Relaxed structures: MgSc2In

In MgSc2In, one Mg atom in 8 was replaced by Ca or Zn. All runs used one cell of 32 atoms, in which the atoms and the lattice relaxed.

MgSc2In (Fm-3m), relaxed in r2SCAN:
{"group": "Fm-3m", "cell": {"a": 7.096}, "sites": [["In", "4b", 0, 0, 0.5], ["Mg", "4a", 0, 0, 0], ["Sc", "8c", 0.25, 0.25, 0.25]]}

MgSc2In (Fm-3m), relaxed in PBEsol:
{"group": "Fm-3m", "cell": {"a": 7.026}, "sites": [["In", "4b", 0, 0, 0.5], ["Mg", "4a", 0, 0, 0], ["Sc", "8c", 0.25, 0.25, 0.25]]}

MgSc2In (Fm-3m), relaxed in HSE06:
{"group": "Fm-3m", "cell": {"a": 7.094}, "sites": [["In", "4b", 0, 0, 0.5], ["Mg", "4a", 0, 0, 0], ["Sc", "8c", 0.25, 0.25, 0.25]]}

Ca substituting for Mg in MgSc2In (Fm-3m), 1 in 8, relaxed in r2SCAN:
{"group": "Fm-3m", "cell": {"a": 14.276}, "sites": [["Ca", "4a", 0, 0, 0], ["In", "8c", 0.25, 0.25, 0.25], ["In", "24e", 0, 0, 0.2453], ["Mg", "4b", 0, 0, 0.5], ["Mg", "24d", 0, 0.25, 0.25], ["Sc", "32f", 0.124, 0.124, 0.376], ["Sc", "32f", 0.1292, 0.1292, 0.1292]]}

Ca substituting for Mg in MgSc2In (Fm-3m), 1 in 8, relaxed in PBEsol:
{"group": "Fm-3m", "cell": {"a": 14.129}, "sites": [["Ca", "4a", 0, 0, 0], ["In", "8c", 0.25, 0.25, 0.25], ["In", "24e", 0, 0, 0.246], ["Mg", "4b", 0, 0, 0.5], ["Mg", "24d", 0, 0.25, 0.25], ["Sc", "32f", 0.1242, 0.1242, 0.3758], ["Sc", "32f", 0.1289, 0.1289, 0.1289]]}

Ca substituting for Mg in MgSc2In (Fm-3m), 1 in 8, relaxed in HSE06:
{"group": "Fm-3m", "cell": {"a": 14.28}, "sites": [["Ca", "4a", 0, 0, 0], ["In", "8c", 0.25, 0.25, 0.25], ["In", "24e", 0, 0, 0.2452], ["Mg", "4b", 0, 0, 0.5], ["Mg", "24d", 0, 0.25, 0.25], ["Sc", "32f", 0.124, 0.124, 0.376], ["Sc", "32f", 0.1294, 0.1294, 0.1294]]}

Zn substituting for Mg in MgSc2In (Fm-3m), 1 in 8, relaxed in r2SCAN:
{"group": "Fm-3m", "cell": {"a": 14.143}, "sites": [["In", "8c", 0.25, 0.25, 0.25], ["In", "24e", 0, 0, 0.2553], ["Mg", "4b", 0, 0, 0.5], ["Mg", "24d", 0, 0.25, 0.25], ["Sc", "32f", 0.1206, 0.1206, 0.1206], ["Sc", "32f", 0.1262, 0.1262, 0.3738], ["Zn", "4a", 0, 0, 0]]}

Zn substituting for Mg in MgSc2In (Fm-3m), 1 in 8, relaxed in PBEsol:
{"group": "Fm-3m", "cell": {"a": 14.004}, "sites": [["In", "8c", 0.25, 0.25, 0.25], ["In", "24e", 0, 0, 0.255], ["Mg", "4b", 0, 0, 0.5], ["Mg", "24d", 0, 0.25, 0.25], ["Sc", "32f", 0.1205, 0.1205, 0.1205], ["Sc", "32f", 0.1262, 0.1262, 0.3738], ["Zn", "4a", 0, 0, 0]]}

Zn substituting for Mg in MgSc2In (Fm-3m), 1 in 8, relaxed in HSE06:
{"group": "Fm-3m", "cell": {"a": 14.144}, "sites": [["In", "8c", 0.25, 0.25, 0.25], ["In", "24e", 0, 0, 0.2546], ["Mg", "4b", 0, 0, 0.5], ["Mg", "24d", 0, 0.25, 0.25], ["Sc", "32f", 0.1212, 0.1212, 0.1212], ["Sc", "32f", 0.126, 0.126, 0.374], ["Zn", "4a", 0, 0, 0]]}
